Relaxed structures: Ga2GeBi

Films of Ga2GeBi with (110) faces were cut to different thicknesses. Each has the bulk's composition, and bare surfaces. Indices refer to the conventional cell of the ordered crystal (I-42d). The in-plane lattice was held at the bulk's, and all atoms relaxed.

The (110) surface of Ga2GeBi (I-42d), 4.2 Å film, relaxed in r2SCAN:
8
Lattice="7.3548 0.0029 0 -2.4397 6.9384 0 0 0 15.4778" pbc="T T F"
Bi 7.19 0.036 6.011
Ge 2.2 3.692 7.099
Ga 0.157 2.433 7.163
Ga 2.732 5.988 7.57
Ga -0.946 5.986 7.908
Ga 3.834 2.434 8.315
Ge 5.877 3.693 8.378
Bi 3.513 0.035 9.467

The (110) surface of Ga2GeBi (I-42d), 4.2 Å film, relaxed in PBEsol:
8
Lattice="7.3371 -0.0001 0 -2.4367 6.9206 0 0 0 15.4778" pbc="T T F"
Bi 7.185 0.036 6.009
Ge 2.157 3.703 7.051
Ga 0.126 2.407 7.225
Ga 2.776 5.964 7.611
Ga -0.893 5.964 7.867
Ga 3.794 2.407 8.253
Ge 5.826 3.703 8.426
Bi 3.517 0.036 9.468

The (110) surface of Ga2GeBi (I-42d), 8.5 Å film, relaxed in r2SCAN:
16
Lattice="7.3548 0.0029 0 -2.4397 6.9384 0 0 0 19.7177" pbc="T T F"
Bi -2.107 6.925 6.162
Ga 2.89 5.945 6.893
Ge 2.122 3.68 7.036
Ga 0.049 2.431 7.288
Ga 3.72 2.739 8.642
Ga -1.5 6.006 8.761
Bi 1.134 6.897 8.771
Ge 6.015 3.548 8.95
Ge 7.235 0.079 10.768
Bi 2.354 3.428 10.947
Ga -0.28 2.537 10.956
Ga 2.5 6.208 11.075
Ga -1.171 5.9 12.429
Ge 3.342 0.211 12.681
Ga 4.11 2.476 12.824
Bi -0.887 3.456 13.556

The (110) surface of Ga2GeBi (I-42d), 8.5 Å film, relaxed in PBEsol:
16
Lattice="7.3371 -0.0001 0 -2.4367 6.9206 0 0 0 19.7177" pbc="T T F"
Bi 0.395 0.018 6.163
Ga 2.942 5.956 6.909
Ge 2.091 3.712 7.051
Ga 0.041 2.426 7.34
Ga 3.685 2.687 8.614
Ga -1.528 5.988 8.746
Bi 1.127 6.822 8.783
Ge 5.962 3.533 8.977
Ge 7.18 0.072 10.741
Bi 2.345 3.362 10.935
Ga -0.31 2.528 10.971
Ga 2.467 6.148 11.104
Ga -1.177 5.886 12.377
Ge 3.309 0.252 12.667
Ga 4.16 2.496 12.809
Bi -0.823 3.478 13.554

The (110) surface of Ga2GeBi (I-42d), 10.6 Å film, relaxed in r2SCAN:
20
Lattice="7.3548 0.0029 0 -2.4397 6.9384 0 0 0 21.8376" pbc="T T F"
Bi -2.111 6.846 6.216
Ge 2.18 3.664 7.005
Ga 2.841 5.983 6.968
Ga 0.083 2.415 7.162
Ga 3.759 2.774 8.624
Ge 6.083 3.57 8.816
Ga -1.47 6.036 8.849
Bi 3.589 0.022 8.854
Ga -0.162 2.455 10.714
Ge 7.332 0.019 10.919
Bi 2.383 3.523 10.919
Ga 2.545 6.279 11.124
Ge 3.568 0.018 13.022
Bi 6.087 3.549 12.984
Ga -1.267 6.323 12.989
Ga 3.547 2.475 13.214
Ga 2.665 6.061 14.676
Ge 2.183 3.668 14.833
Ga 0.215 2.275 14.87
Bi -2.243 6.659 15.622

The (110) surface of Ga2GeBi (I-42d), 10.6 Å film, relaxed in PBEsol:
20
Lattice="7.3371 -0.0001 0 -2.4367 6.9206 0 0 0 21.8376" pbc="T T F"
Bi -2.09 6.83 6.23
Ga 2.855 5.959 7.007
Ge 2.158 3.645 7.077
Ga 0.06 2.391 7.209
Ga 3.767 2.737 8.648
Ge 6.059 3.583 8.842
Ga -1.489 6.04 8.846
Bi 3.569 0.004 8.865
Ga -0.157 2.453 10.714
Ge 7.306 0.022 10.919
Bi 2.373 3.515 10.919
Ga 2.534 6.254 11.124
Ge 3.533 0.016 12.996
Bi 6.082 3.553 12.973
Ga -1.292 6.319 12.992
Ga 3.569 2.459 13.19
Ga 2.665 6.07 14.629
Ga 0.228 2.249 14.831
Ge 2.179 3.674 14.761
Bi -2.236 6.623 15.608
